Relaxed structures: Ge3Si5

In Ge3Si5, a fraction x of the Ge atoms was replaced by C. Every composition used one cell of 8 atoms with 3 of these sites, and the atoms and the lattice relaxed.

Ge3Si5 (Amm2), relaxed in PBEsol (GPAW):
{"group": "Amm2", "cell": {"a": 3.909, "b": 7.816, "c": 11.052}, "sites": [["Ge", "2b", 0.5, 0, 0.75], ["Ge", "4d", 0, 0.2499, 0.5], ["Si", "2a", 0, 0, 0.3721], ["Si", "2a", 0, 0, 0.8751], ["Si", "2b", 0.5, 0, 0.25], ["Si", "4e", 0.5, 0.247, 0.1264]]}

Ge2CSi5 (Pm), relaxed in PBEsol (GPAW):
{"group": "Pm", "cell": {"a": 6.412, "b": 3.684, "c": 6.431, "beta": 109.17}, "sites": [["C", "1a", 0.7491, 0, 0.7515], ["Ge", "1a", 0.2441, 0, 0.2563], ["Ge", "1b", 0.7522, 0.5, 0.2509], ["Si", "1a", 0.4197, 0, 0.6461], ["Si", "1a", 0.8564, 0, 0.077], ["Si", "1b", 0.2511, 0.5, 0.7477], ["Si", "1b", 0.3726, 0.5, 0.1193], ["Si", "1b", 0.8547, 0.5, 0.6512]]}

GeC2Si5 (Amm2), relaxed in PBEsol (GPAW):
{"group": "Amm2", "cell": {"a": 3.343, "b": 6.953, "c": 10.168}, "sites": [["C", "4d", 0, 0.2496, 0.9992], ["Ge", "2b", 0.5, 0, 0.7459], ["Si", "2a", 0, 0, 0.4027], ["Si", "2a", 0, 0, 0.9062], ["Si", "2b", 0.5, 0, 0.2477], ["Si", "4e", 0.5, 0.2456, 0.0995]]}

C3Si5 (Amm2), relaxed in PBEsol (GPAW):
{"group": "Amm2", "cell": {"a": 3.179, "b": 6.638, "c": 9.417}, "sites": [["C", "2b", 0.5, 0, 0.7485], ["C", "4d", 0, 0.2496, 0.0002], ["Si", "2a", 0, 0, 0.4058], ["Si", "2a", 0, 0, 0.874], ["Si", "2b", 0.5, 0, 0.2435], ["Si", "4e", 0.5, 0.2246, 0.6138]]}
